Computed properties of Hf3Zr2S2Se8 (Cm)

The starting structure is that of HfSe2 (P-3m1), with 2/5 of the Hf replaced by Zr and 1/5 of the Se replaced by S in one ordered arrangement.

Method
r2SCAN+D3(BJ): meta-GGA DFT (our DFT code), gave the structure
HSE06+D3(BJ): hybrid DFT (our DFT code), at the r2SCAN+D3(BJ) geometry
rVV10: plane-wave DFT (our DFT code), relaxed for itself

Computing times, on virtual CPUs of a shared AMD EPYC server
Method | k-points | One run
r2SCAN+D3(BJ) (our DFT code) | 7×3×7 | 2.6 min on 4 CPUs
r2SCAN+D3(BJ) (VASP) | 7×3×7 | not given
rVV10 (our DFT code) | 7×3×7 | 2.6 min on 4 CPUs
TM (VASP) | 7×3×7 | not given
r2SCAN+rVV10 (our DFT code) | 7×3×7 | 2.4 min on 2 CPUs
HSE06+D3(BJ) (our DFT code) | 4×2×4 | 1.8 min on 4 CPUs
HSEsol+SOC (our DFT code) | 4×2×4 | 3.6 min on 16 CPUs
One run is the wall time to compute the 15-atom cell from scratch, at fixed geometry with those k-points, plus any analysis of its bands, orbitals and charges, which differs between methods. Semilocal runs correct the energies, forces and stresses of HSE06+D3(BJ) (our DFT code) for a coarse k-mesh, and a single run's time leaves them out.

The formation energy's elemental references include the S8 molecule. The HSE06+D3(BJ) k-mesh is coarse, which can put its gap about 0.05 eV off.

Properties
Method | Band gap (eV) | Formation energy (eV/atom) | Volume per atom (Å³) | Harmonic-mean hole mass (m_e)
r2SCAN+D3(BJ) | 0.80 | −1.627 | 24.84 | 0.35
HSE06+D3(BJ) | 1.17 | n/a | n/a | 0.34
rVV10 | 0.43 | −1.372 | 25.33 | 0.50

In r2SCAN+D3(BJ) the gap is indirect; the valence edge is mainly Se p; the conduction edge is mainly Zr d and Hf d.

Stability
At 0 K, the machine-learned potential MACE-MPA-0+D3(BJ) finds no imaginary vibration in a supercell of 30 atoms.

Structure
data_Hf3Zr2S2Se8
_symmetry_space_group_name_H-M 'Cm'
_symmetry_Int_Tables_number 8
_cell_length_a 23.045
_cell_length_b 3.742
_cell_length_c 8.908
_cell_angle_alpha 90
_cell_angle_beta 104.08
_cell_angle_gamma 90
loop_
_atom_site_label
_atom_site_fract_x
_atom_site_fract_y
_atom_site_fract_z
S1 0.8874 0 0.9968
S2 0.7118 0 0.8038
Se1 0.0824 0 0.5806
Se2 0.5175 0 0.2211
Se3 0.483 0 0.7779
Se4 0.9177 0 0.4175
Se5 0.3169 0 0.6241
Se6 0.2829 0 0.1771
Se7 0.6822 0 0.383
Se8 0.1181 0 0.0185
Zr1 0.9991 0 0.9991
Zr2 0.8 0 0.4004
Hf1 0.3997 0 0.1954
Hf2 0.2001 0 0.6047
Hf3 0.6012 0 0.7999